Relaxed structures: Cd3S2Te

One point defect at a time was put into Cd3S2Te: S vacancy (site 1 of 2); Cd vacancy (next to 4 S); Cd-on-Te antisite. The perfect cell has 24 atoms. Its lattice was held, and the atoms relaxed.

Cd3S2Te (P3m1), relaxed in LDA (CP2K):
{"group": "P3m1", "cell": {"a": 4.249, "c": 10.454}, "sites": [["Cd", "1a", 0, 0, 0.0227], ["Cd", "1b", "1/3", "2/3", 0.3339], ["Cd", "1c", "2/3", "1/3", 0.6417], ["S", "1b", "1/3", "2/3", 0.0926], ["S", "1c", "2/3", "1/3", 0.4032], ["Te", "1a", 0, 0, 0.7559]]}

A neutral S vacancy (site 1 of 2) in Cd3S2Te (P3m1), 24-atom cell, relaxed in r2SCAN (our DFT code):
23
Lattice="8.6214 0 0 -4.3107 7.4664 0 0 0 10.599" pbc="T T T"
Cd 2.17 3.697 0.137
Cd -4.277 7.464 0.137
Cd 4.281 0.012 0.238
Cd 6.359 3.789 0.312
S 2.176 6.204 0.905
S -0.036 2.504 0.977
S 4.24 2.46 1.162
S -2.171 6.289 1.162
Cd -0.56 2.806 3.408
Cd 2.253 6.16 3.477
Cd 4.08 2.297 3.769
Cd -2.11 6.509 3.769
S 4.369 4.938 4.295
S 6.41 1.183 4.357
S 0.021 5.048 4.357
Cd 2.422 1.084 6.043
Cd 4.253 5.005 6.849
Cd 6.566 1.194 6.954
Cd 0.089 4.907 6.954
Te 0.294 0.08 7.858
Te 2.228 3.43 7.858
Te -0.006 7.464 7.991
Te 6.444 3.74 8.085

A neutral S vacancy (site 1 of 2) in Cd3S2Te (P3m1), 24-atom cell, relaxed in PBEsol (our DFT code):
23
Lattice="8.5317 0 0 -4.2659 7.3887 0 0 0 10.5154" pbc="T T T"
Cd 2.151 3.657 0.134
Cd -4.229 7.384 0.134
Cd 4.232 0.014 0.234
Cd 6.297 3.748 0.309
S 2.151 6.141 0.891
S -0.033 2.476 0.96
S 4.199 2.436 1.155
S -2.149 6.22 1.155
Cd -0.54 2.769 3.377
Cd 2.217 6.103 3.445
Cd 4.054 2.29 3.741
Cd -2.094 6.419 3.741
S 6.346 1.171 4.335
S 4.311 4.894 4.272
S 0.021 4.994 4.335
Cd 2.411 1.065 5.959
Cd 4.182 4.969 6.805
Cd 6.503 1.183 6.908
Cd 0.089 4.851 6.908
Te 0.317 0.098 7.795
Te 2.202 3.363 7.795
Te 4.248 0.004 7.925
Te 6.361 3.711 8.023

A neutral S vacancy (site 1 of 2) in Cd3S2Te (P3m1), 24-atom cell, relaxed in r2SCAN+rVV10 (our DFT code):
23
Lattice="8.576 0 0 -4.288 7.4271 0 0 0 10.5426" pbc="T T T"
Cd 2.161 3.673 0.134
Cd -4.249 7.424 0.134
Cd 4.261 0.01 0.238
Cd 6.326 3.769 0.329
S 2.169 6.169 0.891
S -0.029 2.487 0.975
S 4.217 2.444 1.163
S -2.157 6.258 1.163
Cd -0.551 2.788 3.403
Cd 2.255 6.119 3.458
Cd 4.029 2.262 3.756
Cd -2.093 6.511 3.756
S 6.369 1.168 4.33
S 4.367 4.9 4.255
S 0.024 5.032 4.33
Cd 2.393 1.089 6.011
Cd 4.235 4.976 6.795
Cd 6.526 1.19 6.912
Cd 0.083 4.885 6.912
Te 0.292 0.08 7.811
Te 2.216 3.412 7.811
Te 4.272 0.004 7.949
Te 6.408 3.722 8.055

A neutral S vacancy (site 1 of 2) in Cd3S2Te (P3m1), 24-atom cell, relaxed in LDA (CP2K):
23
Lattice="8.4984 0 0 -4.2492 7.3598 0 0 0 10.4544" pbc="T T T"
Cd 2.145 3.64 0.129
Cd -4.209 7.353 0.129
Cd 4.216 0.014 0.223
Cd 6.275 3.731 0.322
S 2.143 6.117 0.878
S -0.026 2.463 0.952
S 4.182 2.424 1.152
S -2.138 6.198 1.152
Cd -0.511 2.743 3.371
Cd 2.212 6.077 3.428
Cd 4.018 2.271 3.729
Cd -2.087 6.416 3.729
S 4.302 4.871 4.243
S 6.312 1.166 4.311
S 0.016 4.982 4.311
Cd 2.389 1.069 5.907
Cd 4.174 4.944 6.765
Cd 6.475 1.182 6.873
Cd 0.085 4.833 6.873
Te 0.312 0.096 7.741
Te 2.193 3.353 7.741
Te 4.223 0.009 7.867
Te 6.337 3.695 7.985

A neutral Cd vacancy (next to 4 S) in Cd3S2Te (P3m1), 24-atom cell, relaxed in r2SCAN (our DFT code):
{"group": "P3m1", "cell": {"a": 8.621, "c": 10.599}, "sites": [["Cd", "1b", "1/3", "2/3", 0.0317], ["Cd", "1c", "2/3", "1/3", 0.6308], ["Cd", "3d", 0.011, 0.5055, 0.3378], ["Cd", "3d", 0.1655, 0.3311, 0.6274], ["Cd", "3d", 0.3241, 0.162, 0.0374], ["S", "1a", 0, 0, 0.0994], ["S", "1c", "2/3", "1/3", 0.397], ["S", "3d", 0.166, 0.332, 0.398], ["S", "3d", 0.5004, 0.0009, 0.0924], ["Te", "1b", "1/3", "2/3", 0.756], ["Te", "3d", 0.3339, 0.1669, 0.7575]]}

A neutral Cd vacancy (next to 4 S) in Cd3S2Te (P3m1), 24-atom cell, relaxed in PBEsol (our DFT code):
{"group": "P3m1", "cell": {"a": 8.532, "c": 10.515}, "sites": [["Cd", "1b", "1/3", "2/3", 0.0311], ["Cd", "1c", "2/3", "1/3", 0.6308], ["Cd", "3d", 0.012, 0.506, 0.3384], ["Cd", "3d", 0.1659, 0.3318, 0.6269], ["Cd", "3d", 0.3233, 0.1617, 0.036], ["S", "1a", 0, 0, 0.1034], ["S", "1c", "2/3", "1/3", 0.397], ["S", "3d", 0.1643, 0.3286, 0.3972], ["S", "3d", 0.5005, 0.0011, 0.0927], ["Te", "1b", "1/3", "2/3", 0.7563], ["Te", "3d", 0.3333, 0.1667, 0.758]]}

A neutral Cd vacancy (next to 4 S) in Cd3S2Te (P3m1), 24-atom cell, relaxed in r2SCAN+rVV10 (our DFT code):
{"group": "P3m1", "cell": {"a": 8.576, "c": 10.543}, "sites": [["Cd", "1b", "1/3", "2/3", 0.0308], ["Cd", "1c", "2/3", "1/3", 0.6312], ["Cd", "3d", 0.012, 0.506, 0.3382], ["Cd", "3d", 0.1649, 0.3298, 0.6258], ["Cd", "3d", 0.323, 0.1615, 0.0389], ["S", "1a", 0, 0, 0.1054], ["S", "1c", "2/3", "1/3", 0.3968], ["S", "3d", 0.1635, 0.3271, 0.3956], ["S", "3d", 0.5004, 0.0008, 0.092], ["Te", "1b", "1/3", "2/3", 0.7545], ["Te", "3d", 0.3331, 0.1666, 0.7587]]}

A neutral Cd vacancy (next to 4 S) in Cd3S2Te (P3m1), 24-atom cell, relaxed in LDA (CP2K):
{"group": "P3m1", "cell": {"a": 8.498, "c": 10.454}, "sites": [["Cd", "1b", "1/3", "2/3", 0.0285], ["Cd", "1c", "2/3", "1/3", 0.6332], ["Cd", "3d", 0.0124, 0.5062, 0.3384], ["Cd", "3d", 0.1653, 0.3306, 0.626], ["Cd", "3d", 0.3211, 0.1606, 0.0363], ["S", "1a", 0, 0, 0.1127], ["S", "1c", "2/3", "1/3", 0.3981], ["S", "3d", 0.162, 0.3239, 0.3951], ["S", "3d", 0.5005, 0.0009, 0.0922], ["Te", "1b", "1/3", "2/3", 0.7538], ["Te", "3d", 0.332, 0.166, 0.7586]]}

A neutral Cd-on-Te antisite in Cd3S2Te (P3m1), 24-atom cell, spin-polarized, relaxed in r2SCAN (our DFT code):
{"group": "P3m1", "cell": {"a": 8.621, "c": 10.599}, "sites": [["Cd", "1a", 0, 0, 0.3253], ["Cd", "1b", "1/3", "2/3", 0.0315], ["Cd", "1b", "1/3", "2/3", 0.7844], ["Cd", "1c", "2/3", "1/3", 0.6539], ["Cd", "3d", 0.1739, 0.3478, 0.6285], ["Cd", "3d", 0.3365, 0.1683, 0.0257], ["Cd", "3d", 0.5043, 0.0085, 0.3353], ["S", "1a", 0, 0, 0.0861], ["S", "1c", "2/3", "1/3", 0.4158], ["S", "3d", 0.1661, 0.3322, 0.3933], ["S", "3d", 0.5045, 0.009, 0.0984], ["Te", "3d", 0.3246, 0.1623, 0.7532]]}

A neutral Cd-on-Te antisite in Cd3S2Te (P3m1), 24-atom cell, spin-polarized, relaxed in PBEsol (our DFT code):
{"group": "P3m1", "cell": {"a": 8.532, "c": 10.515}, "sites": [["Cd", "1a", 0, 0, 0.0348], ["Cd", "1a", 0, 0, 0.784], ["Cd", "1b", "1/3", "2/3", 0.6503], ["Cd", "1c", "2/3", "1/3", 0.3272], ["Cd", "3d", 0.0019, 0.5009, 0.0241], ["Cd", "3d", 0.17, 0.34, 0.3347], ["Cd", "3d", 0.3206, 0.1603, 0.6309], ["S", "1b", "1/3", "2/3", 0.4127], ["S", "1c", "2/3", "1/3", 0.087], ["S", "3d", 0.1703, 0.3406, 0.0964], ["S", "3d", 0.3335, 0.1668, 0.3953], ["Te", "3d", 0.5038, 0.0077, 0.7533]]}

A neutral Cd-on-Te antisite in Cd3S2Te (P3m1), 24-atom cell, spin-polarized, relaxed in r2SCAN+rVV10 (our DFT code):
{"group": "P3m1", "cell": {"a": 8.576, "c": 10.543}, "sites": [["Cd", "1a", 0, 0, 0.3258], ["Cd", "1b", "1/3", "2/3", 0.0348], ["Cd", "1b", "1/3", "2/3", 0.7874], ["Cd", "1c", "2/3", "1/3", 0.6565], ["Cd", "3d", 0.1766, 0.3531, 0.6278], ["Cd", "3d", 0.3361, 0.168, 0.0245], ["Cd", "3d", 0.5048, 0.0096, 0.3357], ["S", "1a", 0, 0, 0.0859], ["S", "1c", "2/3", "1/3", 0.4174], ["S", "3d", 0.1663, 0.3326, 0.3921], ["S", "3d", 0.5047, 0.0094, 0.0982], ["Te", "3d", 0.3224, 0.1612, 0.7525]]}

A neutral Cd-on-Te antisite in Cd3S2Te (P3m1), 24-atom cell, spin-polarized, relaxed in LDA (CP2K):
{"group": "P3m1", "cell": {"a": 8.498, "c": 10.454}, "sites": [["Cd", "1a", 0, 0, 0.0335], ["Cd", "1a", 0, 0, 0.782], ["Cd", "1b", "1/3", "2/3", 0.6501], ["Cd", "1c", "2/3", "1/3", 0.3286], ["Cd", "3d", 0.0014, 0.5007, 0.0233], ["Cd", "3d", 0.1697, 0.3394, 0.3344], ["Cd", "3d", 0.3201, 0.1601, 0.6329], ["S", "1b", "1/3", "2/3", 0.4117], ["S", "1c", "2/3", "1/3", 0.0876], ["S", "3d", 0.1698, 0.3396, 0.0952], ["S", "3d", 0.3331, 0.1665, 0.3964], ["Te", "3d", 0.5036, 0.0071, 0.7533]]}
